Relaxed structures: In3GaSb4

A uniaxial stress strained In3GaSb4 along [0001]. Positive strain is tensile. Indices refer to the conventional cell of the ordered crystal (R3m). On the cubic axes of the simpler crystal in which Ga and In aren't told apart, [0001] is of the type <111>. The atoms and the rest of the lattice relaxed, so that the only stress is the imposed one.

In3GaSb4 (R3m), +0.75% uniaxial strain along [0001], relaxed in PBE (VASP):
{"group": "R3m", "cell": {"a": 4.62, "c": 91.058}, "sites": [["Ga", "3a", 0, 0, 0.5015], ["Ga", "3a", 0, 0, 0.8733], ["In", "3a", 0, 0, 0.1277], ["In", "3a", 0, 0, 0.2475], ["In", "3a", 0, 0, 0.3756], ["In", "3a", 0, 0, 0.6235], ["In", "3a", 0, 0, 0.7517], ["In", "3a", 0, 0, 0.9996], ["Sb", "3a", 0, 0, 0.0312], ["Sb", "3a", 0, 0, 0.1593], ["Sb", "3a", 0, 0, 0.2791], ["Sb", "3a", 0, 0, 0.4072], ["Sb", "3a", 0, 0, 0.5313], ["Sb", "3a", 0, 0, 0.6551], ["Sb", "3a", 0, 0, 0.7832], ["Sb", "3a", 0, 0, 0.9032]]}

In3GaSb4 (R3m), +1.5% uniaxial strain along [0001], relaxed in PBE (VASP):
{"group": "R3m", "cell": {"a": 4.612, "c": 91.736}, "sites": [["Ga", "3a", 0, 0, 0.5015], ["Ga", "3a", 0, 0, 0.8734], ["In", "3a", 0, 0, 0.1278], ["In", "3a", 0, 0, 0.2475], ["In", "3a", 0, 0, 0.3757], ["In", "3a", 0, 0, 0.6236], ["In", "3a", 0, 0, 0.7517], ["In", "3a", 0, 0, 0.9996], ["Sb", "3a", 0, 0, 0.0311], ["Sb", "3a", 0, 0, 0.1592], ["Sb", "3a", 0, 0, 0.2791], ["Sb", "3a", 0, 0, 0.4071], ["Sb", "3a", 0, 0, 0.5312], ["Sb", "3a", 0, 0, 0.6551], ["Sb", "3a", 0, 0, 0.7831], ["Sb", "3a", 0, 0, 0.9031]]}

In3GaSb4 (R3m), +2.25% uniaxial strain along [0001], relaxed in PBE (VASP):
{"group": "R3m", "cell": {"a": 4.605, "c": 92.413}, "sites": [["Ga", "3a", 0, 0, 0.1266], ["Ga", "3a", 0, 0, 0.4984], ["In", "3a", 0, 0, 0.0003], ["In", "3a", 0, 0, 0.2482], ["In", "3a", 0, 0, 0.3764], ["In", "3a", 0, 0, 0.6242], ["In", "3a", 0, 0, 0.7524], ["In", "3a", 0, 0, 0.8722], ["Sb", "3a", 0, 0, 0.097], ["Sb", "3a", 0, 0, 0.2169], ["Sb", "3a", 0, 0, 0.345], ["Sb", "3a", 0, 0, 0.4688], ["Sb", "3a", 0, 0, 0.5929], ["Sb", "3a", 0, 0, 0.721], ["Sb", "3a", 0, 0, 0.8408], ["Sb", "3a", 0, 0, 0.9689]]}

In3GaSb4 (R3m), +2.25% uniaxial strain along [0001], other dimensions held, relaxed in PBE (VASP):
{"group": "R3m", "cell": {"a": 4.628, "c": 92.413}, "sites": [["Ga", "3a", 0, 0, 0.1266], ["Ga", "3a", 0, 0, 0.4985], ["In", "3a", 0, 0, 0.0003], ["In", "3a", 0, 0, 0.2483], ["In", "3a", 0, 0, 0.3764], ["In", "3a", 0, 0, 0.6243], ["In", "3a", 0, 0, 0.7524], ["In", "3a", 0, 0, 0.8723], ["Sb", "3a", 0, 0, 0.0969], ["Sb", "3a", 0, 0, 0.2169], ["Sb", "3a", 0, 0, 0.3449], ["Sb", "3a", 0, 0, 0.4688], ["Sb", "3a", 0, 0, 0.5929], ["Sb", "3a", 0, 0, 0.7209], ["Sb", "3a", 0, 0, 0.8408], ["Sb", "3a", 0, 0, 0.9689]]}
